Tetragonal Ti3MoCuNi from first principles

Ti3MoCuNi was modelled from Ti3MoCu2 (P4/mmm) by replacing 50% of the Cu by Ni in an ordered pattern.

Our DFT code relaxed the cell in r2SCAN, with our DFT code's soft PAW datasets, plane waves to 500 eV, Gaussian smearing of 0.1 eV. A copy was also relaxed with the hybrid HSE06 (our DFT code), PBEsol (our DFT code) and the machine-learned potential PET-OMat-S.

Computing times, on virtual CPUs of a shared Intel Xeon server
Method | k-points | One run
r2SCAN (our DFT code) | 7×7×7 | 65 s on 2 CPUs
PBEsol (our DFT code) | 7×7×7 | 95 s on 1 CPU
MS-B86bl (VASP) | 7×7×7 | not given
r2SCAN+rVV10 (our DFT code) | 7×7×7 | 95 s on 1 CPU
HSE06 (our DFT code) | 7×7×7 | 2.3 min on 12 CPUs
HSEsol (our DFT code) | 7×7×7 | 1.8 min on 12 CPUs
PET-OMat-S | n/a | under 1 s on 1 CPU
One run is the wall time to compute the 12-atom cell from scratch, at fixed geometry with those k-points, plus any analysis of its bands, orbitals and charges, which differs between methods.

The properties listed below are for a state with no moment on Ni. HSE06 tends to make a metal's bands too wide and its moments too large, so a GGA is often nearer to measurement. The density of states is a broadened average over interpolated bands, and can be 20% or more from the value at the Fermi level itself. The k-mesh alone can make changes of about 3% in the density of states, so its trend here is hardly resolved.

data_Ti3MoCuNi
_symmetry_space_group_name_H-M 'I4/mmm'
_symmetry_Int_Tables_number 139
_cell_length_a 4.427
_cell_length_b 4.427
_cell_length_c 17.729
_cell_angle_alpha 90
_cell_angle_beta 90
_cell_angle_gamma 90
loop_
_atom_site_label
_atom_site_fract_x
_atom_site_fract_y
_atom_site_fract_z
Ti1 0 0.5 0.25
Ti2 0 0.5 0.0836
Ni1 0 0 0.3251
Cu1 0 0 0.1695
Mo1 0 0 0.5
Mo2 0 0 0

Property | Method and value
Formation energy (eV/atom) | r2SCAN gives −0.186, HSE06 gives −0.131, PBEsol gives −0.204, PET-OMat-S gives −0.206
Volume per atom (Å³) | r2SCAN gives 14.48, HSE06 gives 14.54, PBEsol gives 14.16, PET-OMat-S gives 14.68
Density of states within 0.4 eV of E_F (states/eV per atom) | r2SCAN gives 1.04, HSE06 gives 0.78, PBEsol gives 1.09

It has no band gap in r2SCAN. It has none in HSE06 or HSEsol either.

At 0 K, r2SCAN finds it unstable, with imaginary vibration at the zone centre (down to 42i cm⁻¹).